Sr2PdSn3 (Cm)

This crystal was built from Sr2AgSn3 (Cm) by replacing Ag by Pd.

The geometry is from PBEsol (420 eV cutoff) under symmetry constraints. Values from the hybrid HSE06 follow a separate relaxation.

Computing times, on virtual CPUs of a shared AMD EPYC server
Method | k-points | One run
PBEsol | 9×9×7 | 1.7 min on 1 CPU
r2SCAN | 9×9×7 | 3.2 min on 1 CPU
HSE06 | 7×7×6 | 78 s on 6 CPUs
One run is the wall time to compute the 6-atom cell from scratch, at fixed geometry with those k-points, plus any analysis of its bands, orbitals and charges, which differs between methods.

The plasma energy is the unscreened one, from the bands' slopes on the Fermi surface, which was sampled on a fine grid of its own, and not on the k-mesh. It is not the plasmon's energy, which is shifted by transitions between bands. Among metals that have been measured, Drude fits to optical data mostly come within 10% of such values for simple and noble metals. They are up to about 40% lower for transition metals and their compounds, and lower still for strongly correlated ones. The mean over directions is a root mean square. The resistivity is only the part that phonons cause in a perfect, ordered crystal, by the Boltzmann equation with harmonic phonons and no thermal expansion. In tests, half of 74 compounds measured 1.1 to 2 times r2SCAN's value, or 1.2 to 2.1 times PBEsol's, in part from their defects. A quarter measured more, carbides often several times as much, and a few about a third less than was computed. The mean over directions is the inverse of the mean conductivity, and is near a polycrystal's value. HSE06 tends to make a metal's bands too wide and its moments too large, so a GGA is often nearer to measurement.

Monoclinic, Cm (No. 8), with a = 11.258 Å, b = 4.951 Å, c = 7.944 Å, β = 133.5°
Sr 2a (0.0038, 0, 0.004), 2a (0.8954, 0, 0.401)
Pd 2a (0.6319, 0, 0.450)
Sn 2a (0.6181, 0, 0.787), 2a (0.3224, 0, 0.037), 2a (0.2769, 0, 0.601)

Method | Formation energy (eV/atom) | Volume per atom (Å³) | Resistivity from phonons at 300 K (mean over directions), in μΩ cm | Drude plasma energy (mean over directions), in eV
PBEsol | −0.688 | 26.77 | 52.6 | 2.67
HSE06 | −0.691 | 27.59 | n/a | n/a

It has no band gap in PBEsol. It has none in HSE06 either.

At 0 K, PBEsol finds no imaginary vibration in a supercell of 48 atoms.